Relaxed structures: MoSbBr

Hydrostatic pressure was applied to MoSbBr. The atoms and the lattice relaxed at each pressure.

MoSbBr (P-6m2), at 1 GPa, relaxed in PBE+D3(BJ) (VASP):
{"group": "P-6m2", "cell": {"a": 3.227, "c": 14.09}, "sites": [["Br", "2h", "1/3", "2/3", 0.1333], ["Mo", "1a", 0, 0, 0], ["Mo", "1d", "1/3", "2/3", 0.5], ["Sb", "2g", 0, 0, 0.3538]]}

MoSbBr (P-6m2), at 1 GPa, relaxed in LDA (CP2K):
{"group": "P-6m2", "cell": {"a": 3.22, "c": 14.044}, "sites": [["Br", "2h", "1/3", "2/3", 0.1322], ["Mo", "1a", 0, 0, 0], ["Mo", "1d", "1/3", "2/3", 0.5], ["Sb", "2g", 0, 0, 0.3549]]}

MoSbBr (P-6m2), at 2 GPa, relaxed in PBE+D3(BJ) (VASP):
{"group": "P-6m2", "cell": {"a": 3.215, "c": 13.95}, "sites": [["Br", "2h", "1/3", "2/3", 0.1346], ["Mo", "1a", 0, 0, 0], ["Mo", "1d", "1/3", "2/3", 0.5], ["Sb", "2g", 0, 0, 0.3525]]}

MoSbBr (P-6m2), at 2 GPa, relaxed in LDA (CP2K):
{"group": "P-6m2", "cell": {"a": 3.209, "c": 13.916}, "sites": [["Br", "2h", "1/3", "2/3", 0.1334], ["Mo", "1a", 0, 0, 0], ["Mo", "1d", "1/3", "2/3", 0.5], ["Sb", "2g", 0, 0, 0.3536]]}

MoSbBr (P-6m2), at 3 GPa, relaxed in PBE+D3(BJ) (VASP):
{"group": "P-6m2", "cell": {"a": 3.205, "c": 13.834}, "sites": [["Br", "2h", "1/3", "2/3", 0.1357], ["Mo", "1a", 0, 0, 0], ["Mo", "1d", "1/3", "2/3", 0.5], ["Sb", "2g", 0, 0, 0.3514]]}

MoSbBr (P-6m2), at 3 GPa, relaxed in LDA (CP2K):
{"group": "P-6m2", "cell": {"a": 3.199, "c": 13.812}, "sites": [["Br", "2h", "1/3", "2/3", 0.1344], ["Mo", "1a", 0, 0, 0], ["Mo", "1d", "1/3", "2/3", 0.5], ["Sb", "2g", 0, 0, 0.3526]]}
